Relaxed structures: CaMgGe

In CaMgGe, one Ge atom in 8 was replaced by P, As or Sb. All runs used one cell of 24 atoms, in which the atoms and the lattice relaxed.

CaMgGe (P4/nmm), relaxed in r2SCAN+D3(BJ):
{"group": "P4/nmm", "origin": 2, "cell": {"a": 4.371, "c": 7.255}, "sites": [["Ca", "2c", 0.25, 0.25, 0.3461], ["Ge", "2c", 0.25, 0.25, 0.7663], ["Mg", "2a", 0.25, 0.75, 0]]}

CaMgGe (P4/nmm), relaxed in HSEsol:
{"group": "P4/nmm", "origin": 2, "cell": {"a": 4.372, "c": 7.291}, "sites": [["Ca", "2c", 0.25, 0.25, 0.3456], ["Ge", "2c", 0.25, 0.25, 0.7663], ["Mg", "2a", 0.25, 0.75, 0]]}

P substituting for Ge in CaMgGe (P4/nmm), 1 in 8, spin-polarized, relaxed in r2SCAN:
{"group": "I4mm", "cell": {"a": 8.76, "c": 14.586}, "sites": [["Ca", "2a", 0, 0, 0.174], ["Ca", "2a", 0, 0, 0.6749], ["Ca", "4b", 0, 0.5, 0.173], ["Ca", "8c", 0.2487, 0.2487, 0.8266], ["Ge", "2a", 0, 0, 0.8829], ["Ge", "4b", 0, 0.5, 0.3822], ["Ge", "8c", 0.2491, 0.2491, 0.616], ["Mg", "8d", 0, 0.2496, 0.9998], ["Mg", "8d", 0, 0.251, 0.5006], ["P", "2a", 0, 0, 0.3857]]}

P substituting for Ge in CaMgGe (P4/nmm), 1 in 8, spin-polarized, relaxed in PBEsol:
{"group": "I4mm", "cell": {"a": 8.691, "c": 14.554}, "sites": [["Ca", "2a", 0, 0, 0.1743], ["Ca", "2a", 0, 0, 0.6748], ["Ca", "4b", 0, 0.5, 0.1729], ["Ca", "8c", 0.249, 0.249, 0.8267], ["Ge", "2a", 0, 0, 0.8813], ["Ge", "4b", 0, 0.5, 0.3805], ["Ge", "8c", 0.2491, 0.2491, 0.6176], ["Mg", "8d", 0, 0.2494, 0.9998], ["Mg", "8d", 0, 0.2511, 0.5005], ["P", "2a", 0, 0, 0.3846]]}

P substituting for Ge in CaMgGe (P4/nmm), 1 in 8, spin-polarized, relaxed in r2SCAN+D3(BJ):
{"group": "I4mm", "cell": {"a": 8.698, "c": 14.485}, "sites": [["Ca", "2a", 0, 0, 0.1741], ["Ca", "2a", 0, 0, 0.6751], ["Ca", "4b", 0, 0.5, 0.173], ["Ca", "8c", 0.249, 0.249, 0.8265], ["Ge", "2a", 0, 0, 0.8827], ["Ge", "4b", 0, 0.5, 0.3819], ["Ge", "8c", 0.2491, 0.2491, 0.6163], ["Mg", "8d", 0, 0.2496, 0.9998], ["Mg", "8d", 0, 0.251, 0.5006], ["P", "2a", 0, 0, 0.3855]]}

As substituting for Ge in CaMgGe (P4/nmm), 1 in 8, spin-polarized, relaxed in r2SCAN:
{"group": "I4mm", "cell": {"a": 8.785, "c": 14.629}, "sites": [["As", "2a", 0, 0, 0.3826], ["Ca", "2a", 0, 0, 0.1714], ["Ca", "2a", 0, 0, 0.6743], ["Ca", "4b", 0, 0.5, 0.1736], ["Ca", "8c", 0.2474, 0.2474, 0.8265], ["Ge", "2a", 0, 0, 0.8832], ["Ge", "4b", 0, 0.5, 0.3824], ["Ge", "8c", 0.2493, 0.2493, 0.6161], ["Mg", "8d", 0, 0.2499, 0.9998], ["Mg", "8d", 0, 0.2536, 0.5017]]}

As substituting for Ge in CaMgGe (P4/nmm), 1 in 8, spin-polarized, relaxed in PBEsol:
{"group": "I4mm", "cell": {"a": 8.716, "c": 14.601}, "sites": [["As", "2a", 0, 0, 0.3811], ["Ca", "2a", 0, 0, 0.1715], ["Ca", "2a", 0, 0, 0.6742], ["Ca", "4b", 0, 0.5, 0.1736], ["Ca", "8c", 0.2475, 0.2475, 0.8266], ["Ge", "2a", 0, 0, 0.8816], ["Ge", "4b", 0, 0.5, 0.3809], ["Ge", "8c", 0.2493, 0.2493, 0.6177], ["Mg", "8d", 0, 0.2497, 0.9998], ["Mg", "8d", 0, 0.2534, 0.5016]]}

As substituting for Ge in CaMgGe (P4/nmm), 1 in 8, spin-polarized, relaxed in r2SCAN+D3(BJ):
{"group": "I4mm", "cell": {"a": 8.721, "c": 14.528}, "sites": [["As", "2a", 0, 0, 0.3824], ["Ca", "2a", 0, 0, 0.1716], ["Ca", "2a", 0, 0, 0.6744], ["Ca", "4b", 0, 0.5, 0.1737], ["Ca", "8c", 0.2476, 0.2476, 0.8264], ["Ge", "2a", 0, 0, 0.8829], ["Ge", "4b", 0, 0.5, 0.3821], ["Ge", "8c", 0.2492, 0.2492, 0.6164], ["Mg", "8d", 0, 0.2498, 0.9998], ["Mg", "8d", 0, 0.2536, 0.5016]]}

Sb substituting for Ge in CaMgGe (P4/nmm), 1 in 8, spin-polarized, relaxed in r2SCAN:
{"group": "I4mm", "cell": {"a": 8.847, "c": 14.73}, "sites": [["Ca", "2a", 0, 0, 0.1651], ["Ca", "2a", 0, 0, 0.6721], ["Ca", "4b", 0, 0.5, 0.1751], ["Ca", "8c", 0.2435, 0.2435, 0.8262], ["Ge", "2a", 0, 0, 0.8839], ["Ge", "4b", 0, 0.5, 0.383], ["Ge", "8c", 0.2496, 0.2496, 0.6162], ["Mg", "8d", 0, 0.2506, 0.9999], ["Mg", "8d", 0, 0.2594, 0.5039], ["Sb", "2a", 0, 0, 0.3779]]}

Sb substituting for Ge in CaMgGe (P4/nmm), 1 in 8, spin-polarized, relaxed in PBEsol:
{"group": "I4mm", "cell": {"a": 8.779, "c": 14.691}, "sites": [["Ca", "2a", 0, 0, 0.165], ["Ca", "2a", 0, 0, 0.6722], ["Ca", "4b", 0, 0.5, 0.1749], ["Ca", "8c", 0.2434, 0.2434, 0.8263], ["Ge", "2a", 0, 0, 0.8824], ["Ge", "4b", 0, 0.5, 0.3817], ["Ge", "8c", 0.2497, 0.2497, 0.6177], ["Mg", "8d", 0, 0.2505, 0.9999], ["Mg", "8d", 0, 0.2586, 0.5038], ["Sb", "2a", 0, 0, 0.3762]]}

Sb substituting for Ge in CaMgGe (P4/nmm), 1 in 8, spin-polarized, relaxed in r2SCAN+D3(BJ):
{"group": "I4mm", "cell": {"a": 8.785, "c": 14.63}, "sites": [["Ca", "2a", 0, 0, 0.1651], ["Ca", "2a", 0, 0, 0.6724], ["Ca", "4b", 0, 0.5, 0.1752], ["Ca", "8c", 0.2436, 0.2436, 0.8261], ["Ge", "2a", 0, 0, 0.8837], ["Ge", "4b", 0, 0.5, 0.3827], ["Ge", "8c", 0.2496, 0.2496, 0.6165], ["Mg", "8d", 0, 0.2506, 0.9999], ["Mg", "8d", 0, 0.2592, 0.5039], ["Sb", "2a", 0, 0, 0.3776]]}
